Relaxed structures: Pb4Zn4S7Se

In Pb4Zn4S7Se, every Pb atom was replaced by Sn or Hg. Each began in the structure of Pb4Zn4S7Se, and the atoms and the lattice relaxed within its symmetry.

Pb4Zn4S7Se (P3m1), unstable to distortion according to a learned potential, relaxed in r2SCAN+rVV10 (VASP):
{"group": "P3m1", "cell": {"a": 3.914, "c": 31.42}, "sites": [["Pb", "1a", 0, 0, 0.3577], ["Pb", "1a", 0, 0, 0.6057], ["Pb", "1a", 0, 0, 0.906], ["Pb", "1c", "2/3", "1/3", 0.7559], ["S", "1a", 0, 0, 0.2137], ["S", "1a", 0, 0, 0.4614], ["S", "1a", 0, 0, 0.708], ["S", "1c", "2/3", "1/3", 0.1171], ["S", "1c", "2/3", "1/3", 0.3095], ["S", "1c", "2/3", "1/3", 0.5581], ["S", "1c", "2/3", "1/3", 0.8579], ["Se", "1a", 0, 0, 0.0135], ["Zn", "1a", 0, 0, 0.1363], ["Zn", "1c", "2/3", "1/3", 0.0404], ["Zn", "1c", "2/3", "1/3", 0.2325], ["Zn", "1c", "2/3", "1/3", 0.4804]]}

Pb4Zn4S7Se (P3m1), unstable to distortion according to a learned potential, relaxed in rev-vdW-DF2 (VASP):
{"group": "P3m1", "cell": {"a": 3.952, "c": 31.369}, "sites": [["Pb", "1a", 0, 0, 0.359], ["Pb", "1a", 0, 0, 0.6071], ["Pb", "1a", 0, 0, 0.9049], ["Pb", "1c", "2/3", "1/3", 0.7561], ["S", "1a", 0, 0, 0.2138], ["S", "1a", 0, 0, 0.4617], ["S", "1a", 0, 0, 0.708], ["S", "1c", "2/3", "1/3", 0.1161], ["S", "1c", "2/3", "1/3", 0.3106], ["S", "1c", "2/3", "1/3", 0.5593], ["S", "1c", "2/3", "1/3", 0.8566], ["Se", "1a", 0, 0, 0.0113], ["Zn", "1a", 0, 0, 0.136], ["Zn", "1c", "2/3", "1/3", 0.039], ["Zn", "1c", "2/3", "1/3", 0.2332], ["Zn", "1c", "2/3", "1/3", 0.4814]]}

Sn4Zn4S7Se (P3m1), unstable to distortion according to a learned potential, relaxed in rev-vdW-DF2 (VASP):
{"group": "P3m1", "cell": {"a": 3.831, "c": 32.744}, "sites": [["S", "1a", 0, 0, 0.2147], ["S", "1a", 0, 0, 0.4598], ["S", "1a", 0, 0, 0.7071], ["S", "1c", "2/3", "1/3", 0.1191], ["S", "1c", "2/3", "1/3", 0.31], ["S", "1c", "2/3", "1/3", 0.5558], ["S", "1c", "2/3", "1/3", 0.8585], ["Se", "1a", 0, 0, 0.0154], ["Sn", "1a", 0, 0, 0.3565], ["Sn", "1a", 0, 0, 0.601], ["Sn", "1a", 0, 0, 0.9035], ["Sn", "1c", "2/3", "1/3", 0.752], ["Zn", "1a", 0, 0, 0.1405], ["Zn", "1c", "2/3", "1/3", 0.0456], ["Zn", "1c", "2/3", "1/3", 0.236], ["Zn", "1c", "2/3", "1/3", 0.4784]]}

Hg4Zn4S7Se (P3m1), relaxed in r2SCAN+rVV10 (VASP):
{"group": "P3m1", "cell": {"a": 3.978, "c": 26.627}, "sites": [["Hg", "1a", 0, 0, 0.3711], ["Hg", "1a", 0, 0, 0.6183], ["Hg", "1a", 0, 0, 0.887], ["Hg", "1c", "2/3", "1/3", 0.7525], ["S", "1a", 0, 0, 0.2182], ["S", "1a", 0, 0, 0.4657], ["S", "1a", 0, 0, 0.7123], ["S", "1c", "2/3", "1/3", 0.1042], ["S", "1c", "2/3", "1/3", 0.3309], ["S", "1c", "2/3", "1/3", 0.5782], ["S", "1c", "2/3", "1/3", 0.8466], ["Se", "1a", 0, 0, 0.9854], ["Zn", "1a", 0, 0, 0.1311], ["Zn", "1c", "2/3", "1/3", 0.0171], ["Zn", "1c", "2/3", "1/3", 0.2441], ["Zn", "1c", "2/3", "1/3", 0.4913]]}

Hg4Zn4S7Se (P3m1), relaxed in rev-vdW-DF2 (VASP):
{"group": "P3m1", "cell": {"a": 4.011, "c": 26.836}, "sites": [["Hg", "1a", 0, 0, 0.3711], ["Hg", "1a", 0, 0, 0.6182], ["Hg", "1a", 0, 0, 0.8866], ["Hg", "1c", "2/3", "1/3", 0.7523], ["S", "1a", 0, 0, 0.2182], ["S", "1a", 0, 0, 0.4659], ["S", "1a", 0, 0, 0.7124], ["S", "1c", "2/3", "1/3", 0.1042], ["S", "1c", "2/3", "1/3", 0.3312], ["S", "1c", "2/3", "1/3", 0.5785], ["S", "1c", "2/3", "1/3", 0.8465], ["Se", "1a", 0, 0, 0.9852], ["Zn", "1a", 0, 0, 0.131], ["Zn", "1c", "2/3", "1/3", 0.017], ["Zn", "1c", "2/3", "1/3", 0.2443], ["Zn", "1c", "2/3", "1/3", 0.4914]]}

Sn4Zn4S7Se (P3m1), held on the lattice of Pb4Zn4S7Se, relaxed in r2SCAN+rVV10 (VASP):
{"group": "P3m1", "cell": {"a": 3.913, "c": 31.44}, "sites": [["S", "1a", 0, 0, 0.2143], ["S", "1a", 0, 0, 0.462], ["S", "1a", 0, 0, 0.7095], ["S", "1c", "2/3", "1/3", 0.1187], ["S", "1c", "2/3", "1/3", 0.3095], ["S", "1c", "2/3", "1/3", 0.5577], ["S", "1c", "2/3", "1/3", 0.8603], ["Se", "1a", 0, 0, 0.0158], ["Sn", "1a", 0, 0, 0.3552], ["Sn", "1a", 0, 0, 0.6024], ["Sn", "1a", 0, 0, 0.9052], ["Sn", "1c", "2/3", "1/3", 0.7542], ["Zn", "1a", 0, 0, 0.1367], ["Zn", "1c", "2/3", "1/3", 0.0421], ["Zn", "1c", "2/3", "1/3", 0.232], ["Zn", "1c", "2/3", "1/3", 0.4783]]}

Sn4Zn4S7Se (P3m1), held on the lattice of Pb4Zn4S7Se, relaxed in rev-vdW-DF2 (VASP):
{"group": "P3m1", "cell": {"a": 3.951, "c": 31.379}, "sites": [["S", "1a", 0, 0, 0.2142], ["S", "1a", 0, 0, 0.4623], ["S", "1a", 0, 0, 0.7094], ["S", "1c", "2/3", "1/3", 0.1171], ["S", "1c", "2/3", "1/3", 0.311], ["S", "1c", "2/3", "1/3", 0.5597], ["S", "1c", "2/3", "1/3", 0.8582], ["Se", "1a", 0, 0, 0.0123], ["Sn", "1a", 0, 0, 0.3572], ["Sn", "1a", 0, 0, 0.6049], ["Sn", "1a", 0, 0, 0.9037], ["Sn", "1c", "2/3", "1/3", 0.7546], ["Zn", "1a", 0, 0, 0.1363], ["Zn", "1c", "2/3", "1/3", 0.0398], ["Zn", "1c", "2/3", "1/3", 0.2331], ["Zn", "1c", "2/3", "1/3", 0.4802]]}
